Relaxed structures: CaTiF6

Films of CaTiF6 were cut with (001) or (110) faces. Each has the bulk's composition, and bare surfaces. The in-plane lattice was held at the bulk's, and all atoms relaxed.

The (001) surface of CaTiF6 (Fm-3m), 12.3 Å film, relaxed in HSE06 (VASP):
24
Lattice="5.8412 0 0 0 5.8412 0 0 0 24.9245" pbc="T T F"
F 0 0 6.463
Ti 0 0 8.24
F 1.338 1.338 8.28
F 4.503 1.338 8.28
F 1.338 4.503 8.28
F 4.503 4.503 8.28
Ca 2.921 2.921 8.413
F 0 0 10.159
F 2.921 2.921 10.597
Ca 0 0 12.462
F 1.603 1.603 12.462
F 4.238 1.603 12.462
Ti 2.921 2.921 12.462
F 1.603 4.238 12.462
F 4.238 4.238 12.462
F 2.921 2.921 14.328
F 0 0 14.765
Ca 2.921 2.921 16.511
F 1.338 1.338 16.644
F 4.503 1.338 16.644
F 1.338 4.503 16.644
F 4.503 4.503 16.644
Ti 0 0 16.684
F 0 0 18.462

The (001) surface of CaTiF6 (Fm-3m), 12.3 Å film, relaxed in PBEsol (Quantum ESPRESSO):
24
Lattice="5.8154 0 0 0 5.8154 0 0 0 24.9245" pbc="T T F"
F 0 0 6.494
Ti 0 0 8.272
F 1.34 1.34 8.311
F 4.476 1.34 8.311
F 1.34 4.476 8.311
F 4.476 4.476 8.311
Ca 2.908 2.908 8.442
F 0 0 10.19
F 2.908 2.908 10.597
Ca 0 0 12.462
F 1.59 1.59 12.462
F 4.226 1.59 12.462
Ti 2.908 2.908 12.462
F 1.59 4.226 12.462
F 4.226 4.226 12.462
F 2.908 2.908 14.328
F 0 0 14.734
Ca 2.908 2.908 16.482
F 1.34 1.34 16.614
F 4.476 1.34 16.614
F 1.34 4.476 16.614
F 4.476 4.476 16.614
Ti 0 0 16.653
F 0 0 18.431

The (001) surface of CaTiF6 (Fm-3m), 12.3 Å film, relaxed in r2SCAN (VASP):
24
Lattice="5.8365 0 0 0 5.8365 0 0 0 24.9245" pbc="T T F"
F 0 0 6.459
Ti 0 0 8.248
F 1.342 1.342 8.288
F 4.494 1.342 8.288
F 1.342 4.494 8.288
F 4.494 4.494 8.288
Ca 2.918 2.918 8.406
F 0 0 10.171
F 2.918 2.918 10.59
Ca 0 0 12.462
F 1.596 1.596 12.462
F 4.241 1.596 12.462
Ti 2.918 2.918 12.462
F 1.596 4.241 12.462
F 4.241 4.241 12.462
F 2.918 2.918 14.335
F 0 0 14.754
Ca 2.918 2.918 16.518
F 1.342 1.342 16.637
F 4.494 1.342 16.637
F 1.342 4.494 16.637
F 4.494 4.494 16.637
Ti 0 0 16.676
F 0 0 18.465

The (110) surface of CaTiF6 (Fm-3m), 11.6 Å film, relaxed in HSE06 (VASP):
32
Lattice="5.8412 0 0 0 8.2607 0 0 0 24.3265" pbc="T T F"
F 1.599 0 6.358
F 4.243 0 6.358
Ti 2.921 0 7.532
F 2.921 1.961 7.609
F 2.921 6.299 7.609
Ca 2.921 4.13 8.056
F 1.632 0 8.987
F 4.209 0 8.987
F 1.295 4.13 9.476
F 4.546 4.13 9.476
Ca 0 0 10.465
F 0 2.272 10.791
F 0 5.988 10.791
Ti 0 4.13 10.88
F 1.339 4.13 12.139
F 4.502 4.13 12.139
F 1.582 0 12.188
F 4.26 0 12.188
Ti 2.921 0 13.447
F 2.921 1.858 13.535
F 2.921 6.403 13.535
Ca 2.921 4.13 13.861
F 1.626 0 14.85
F 4.215 0 14.85
F 1.288 4.13 15.34
F 4.553 4.13 15.34
Ca 0 0 16.27
F 0 2.169 16.717
F 0 6.091 16.717
Ti 0 4.13 16.794
F 1.322 4.13 17.969
F 4.519 4.13 17.969

The (110) surface of CaTiF6 (Fm-3m), 11.6 Å film, relaxed in PBEsol (Quantum ESPRESSO):
32
Lattice="5.8154 0 0 0 8.2242 0 0 0 24.3265" pbc="T T F"
F 1.582 0 6.401
F 4.233 0 6.401
Ti 2.908 0 7.574
F 2.908 1.963 7.65
F 2.908 6.261 7.65
Ca 2.908 4.112 8.096
F 1.62 0 9.028
F 4.195 0 9.028
F 1.294 4.112 9.489
F 4.522 4.112 9.489
Ca 0 0 10.476
F 0 2.253 10.808
F 0 5.971 10.808
Ti 0 4.112 10.895
F 1.343 4.112 12.148
F 4.472 4.112 12.148
F 1.564 0 12.179
F 4.251 0 12.179
Ti 2.908 0 13.431
F 2.908 1.859 13.518
F 2.908 6.366 13.518
Ca 2.908 4.112 13.85
F 1.614 0 14.838
F 4.201 0 14.838
F 1.288 4.112 15.299
F 4.528 4.112 15.299
Ca 0 0 16.231
F 0 2.149 16.676
F 0 6.075 16.676
Ti 0 4.112 16.753
F 1.325 4.112 17.925
F 4.49 4.112 17.925

The (110) surface of CaTiF6 (Fm-3m), 11.6 Å film, relaxed in r2SCAN (VASP):
32
Lattice="5.8365 0 0 0 8.254 0 0 0 24.3265" pbc="T T F"
F 1.586 0 6.36
F 4.251 0 6.36
Ti 2.918 0 7.541
F 2.918 1.961 7.618
F 2.918 6.293 7.618
Ca 2.918 4.127 8.045
F 1.628 0 8.996
F 4.208 0 8.996
F 1.299 4.127 9.475
F 4.538 4.127 9.475
Ca 0 0 10.476
F 0 2.261 10.801
F 0 5.993 10.801
Ti 0 4.127 10.881
F 1.347 4.127 12.145
F 4.489 4.127 12.145
F 1.571 0 12.182
F 4.266 0 12.182
Ti 2.918 0 13.445
F 2.918 1.866 13.525
F 2.918 6.388 13.525
Ca 2.918 4.127 13.851
F 1.62 0 14.851
F 4.217 0 14.851
F 1.29 4.127 15.33
F 4.546 4.127 15.33
Ca 0 0 16.282
F 0 2.166 16.709
F 0 6.088 16.709
Ti 0 4.127 16.786
F 1.332 4.127 17.967
F 4.504 4.127 17.967
